Crystal record: Ru2CuAl2Ga (I4/mmm)

This crystal was built from Fe2CuAl3 (P4/mmm) by replacing 33.3% of the Al by Ga in an ordered pattern, then replacing Fe by Ru.

Method
PBEsol: plane-wave DFT (VASP), gave the structure
PET-OMat-S: machine-learned potential, relaxed for itself

Computing times, on virtual CPUs of a shared AMD EPYC server
Method | k-points | One run
PBEsol (VASP) | 8×8×8 | 2.1 min on 8 CPUs
r2SCAN-L (VASP) | 8×8×8 | 11 min on 8 CPUs
MVS (VASP) | 8×8×8 | 10 min on 8 CPUs
PET-OMat-S | n/a | under 1 s on 1 CPU
One run is the wall time to compute the 12-atom cell from scratch, at fixed geometry with those k-points, plus any analysis of its bands, orbitals and charges, which differs between methods.

The density of states is a broadened average over interpolated bands, and can be 20% or more from the value at the Fermi level itself.

Properties
Formation energy (eV/atom): PBEsol gives −0.472, PET-OMat-S gives −0.465
Volume per atom (Å³): PBEsol gives 13.18, PET-OMat-S gives 13.62
Bulk modulus (GPa): PET-OMat-S gives 158
Density of states within 0.4 eV of E_F (states/eV per atom): PBEsol gives 0.44

It has no band gap in PBEsol, and the states at the Fermi level are mainly Ru d.

Stability
At 0 K, PET-OMat-S finds no imaginary vibration in a supercell of 48 atoms.

Structure
The crystal is tetragonal (I4/mmm). Its primitive cell in POSCAR format:
Ru2CuAl2Ga
1.0
-3.0432 3.0432 0
-3.0432 -3.0432 0
3.0432 0 8.5417
Al Ga Ru Cu
4 2 4 2
Direct
0.25 0.75 0.5
0.75 0.25 0.5
0.0876 0.5876 0.1753
0.4124 0.9124 0.8247
0.5847 0.0847 0.1694
0.9153 0.4153 0.8306
0.1623 0.1623 0.3246
0.6623 0.6623 0.3246
0.3377 0.3377 0.6754
0.8377 0.8377 0.6754
0 0 0
0.5 0.5 0